Relaxed structures: V2CS2

Sheets with different numbers of (0001) layers were taken from layered V2CS2, stacked as in the bulk. Indices refer to the conventional cell of the ordered crystal (P-3m1). Each sheet stands free in vacuum, and its atoms and in-plane lattice relaxed.

V2CS2 (P-3m1), relaxed in LDA (SIESTA):
{"group": "P-3m1", "cell": {"a": 3.006, "c": 8.148}, "sites": [["C", "1a", 0, 0, 0], ["S", "2d", "1/3", "2/3", 0.6742], ["V", "2d", "1/3", "2/3", 0.1323]]}

A sheet of V2CS2 (P-3m1), 1 layer, relaxed in r2SCAN+D3(BJ) (our DFT code):
5
Lattice="3.0449 0 0 -1.5224 2.6369 0 0 0 18.3577" pbc="T T F"
S 0 1.758 6.53
V 1.522 0.879 8.091
C 0 0 9.179
V 0 1.758 10.267
S 1.522 0.879 11.827

A sheet of V2CS2 (P-3m1), 1 layer, relaxed in rVV10 (our DFT code):
5
Lattice="3.0849 0 0 -1.5425 2.6716 0 0 0 18.3577" pbc="T T F"
S 0 1.781 6.496
V 1.542 0.891 8.083
C 0 0 9.179
V 0 1.781 10.275
S 1.542 0.891 11.861

A sheet of V2CS2 (P-3m1), 1 layer, relaxed in LDA (SIESTA):
5
Lattice="3.0034 0 0 -1.5017 2.601 0 0 0 18.3577" pbc="T T F"
S 0 1.734 6.522
V 1.502 0.867 8.098
C 0 0 9.179
V 0 1.734 10.259
S 1.502 0.867 11.835

A sheet of V2CS2 (P-3m1), 2 layers, relaxed in r2SCAN+D3(BJ) (our DFT code):
10
Lattice="3.0448 0 0 -1.5224 2.6369 0 0 0 26.796" pbc="T T F"
S 0 1.758 6.573
V 1.522 0.879 8.134
C 0 0 9.22
V 0 1.758 10.309
S 1.522 0.879 11.865
S 0 1.758 14.931
V 1.522 0.879 16.487
C 0 0 17.576
V 0 1.758 18.662
S 1.522 0.879 20.223

A sheet of V2CS2 (P-3m1), 2 layers, relaxed in rVV10 (our DFT code):
10
Lattice="3.0864 0 0 -1.5432 2.6729 0 0 0 26.796" pbc="T T F"
S 0 1.782 6.486
V 1.543 0.891 8.072
C 0 0 9.167
V 0 1.782 10.264
S 1.543 0.891 11.848
S 0 1.782 14.948
V 1.543 0.891 16.532
C 0 0 17.629
V 0 1.782 18.724
S 1.543 0.891 20.31

A sheet of V2CS2 (P-3m1), 2 layers, relaxed in LDA (SIESTA):
10
Lattice="3.005 0 0 -1.5025 2.6024 0 0 0 26.796" pbc="T T F"
S 0 1.735 6.66
V 1.503 0.867 8.235
C 0 0 9.315
V 0 1.735 10.395
S 1.503 0.867 11.971
S 0 1.735 14.825
V 1.503 0.867 16.401
C 0 0 17.481
V 0 1.735 18.561
S 1.503 0.867 20.136

A sheet of V2CS2 (P-3m1), 3 layers, relaxed in r2SCAN+D3(BJ) (our DFT code):
15
Lattice="3.0448 0 0 -1.5224 2.6368 0 0 0 35.2343" pbc="T T F"
S 0 1.758 6.621
V 1.522 0.879 8.182
C 0 0 9.268
V 0 1.758 10.357
S 1.522 0.879 11.914
S 0 1.758 14.974
V 1.522 0.879 16.53
C 0 0 17.617
V 0 1.758 18.704
S 1.522 0.879 20.261
S 0 1.758 23.321
V 1.522 0.879 24.877
C 0 0 25.966
V 0 1.758 27.052
S 1.522 0.879 28.613

A sheet of V2CS2 (P-3m1), 3 layers, relaxed in rVV10 (our DFT code):
15
Lattice="3.087 0 0 -1.5435 2.6735 0 0 0 35.2343" pbc="T T F"
S 0 1.782 6.48
V 1.544 0.891 8.065
C 0 0 9.16
V 0 1.782 10.257
S 1.544 0.891 11.841
S 0 1.782 14.937
V 1.544 0.891 16.521
C 0 0 17.617
V 0 1.782 18.713
S 1.544 0.891 20.297
S 0 1.782 23.393
V 1.544 0.891 24.977
C 0 0 26.074
V 0 1.782 27.169
S 1.544 0.891 28.755

A sheet of V2CS2 (P-3m1), 3 layers, relaxed in LDA (SIESTA):
15
Lattice="3.0055 0 0 -1.5028 2.6028 0 0 0 35.2343" pbc="T T F"
S 0 1.735 6.803
V 1.503 0.868 8.378
C 0 0 9.458
V 0 1.735 10.538
S 1.503 0.868 12.113
S 0 1.735 14.963
V 1.503 0.868 16.537
C 0 0 17.617
V 0 1.735 18.697
S 1.503 0.868 20.271
S 0 1.735 23.122
V 1.503 0.868 24.696
C 0 0 25.777
V 0 1.735 26.856
S 1.503 0.868 28.431
